Relaxed structures: Ag5Si

In Ag5Si, every Si atom was replaced by Ge or Sn. Each began in the structure of Ag5Si, and the atoms and the lattice relaxed within its symmetry.

Ag5Ge (Amm2), relaxed in PBEsol (GPAW):
{"group": "Amm2", "cell": {"a": 4.695, "b": 2.857, "c": 15.017}, "sites": [["Ag", "2a", 0, 0, 0.3242], ["Ag", "2a", 0, 0, 0.6579], ["Ag", "2a", 0, 0, 0.9905], ["Ag", "2b", 0.5, 0, 0.5491], ["Ag", "2b", 0.5, 0, 0.8824], ["Ge", "2b", 0.5, 0, 0.2158]]}

Ag5Sn (Amm2), relaxed in PBEsol (GPAW):
{"group": "Amm2", "cell": {"a": 4.72, "b": 3.033, "c": 14.888}, "sites": [["Ag", "2a", 0, 0, 0.0061], ["Ag", "2a", 0, 0, 0.341], ["Ag", "2a", 0, 0, 0.6687], ["Ag", "2b", 0.5, 0, 0.118], ["Ag", "2b", 0.5, 0, 0.4581], ["Sn", "2b", 0.5, 0, 0.7882]]}

Ag5Ge (Amm2), held on the lattice of Ag5Si, relaxed in r2SCAN (VASP):
{"group": "Amm2", "cell": {"a": 4.684, "b": 2.864, "c": 15.13}, "sites": [["Ag", "2a", 0, 0, 0.3239], ["Ag", "2a", 0, 0, 0.6577], ["Ag", "2a", 0, 0, 0.9901], ["Ag", "2b", 0.5, 0, 0.5493], ["Ag", "2b", 0.5, 0, 0.8827], ["Ge", "2b", 0.5, 0, 0.2162]]}

Ag5Ge (Amm2), held on the lattice of Ag5Si, relaxed in PBEsol (GPAW):
{"group": "Amm2", "cell": {"a": 4.633, "b": 2.857, "c": 14.796}, "sites": [["Ag", "2a", 0, 0, 0.3248], ["Ag", "2a", 0, 0, 0.6589], ["Ag", "2a", 0, 0, 0.9912], ["Ag", "2b", 0.5, 0, 0.5488], ["Ag", "2b", 0.5, 0, 0.8814], ["Ge", "2b", 0.5, 0, 0.2149]]}
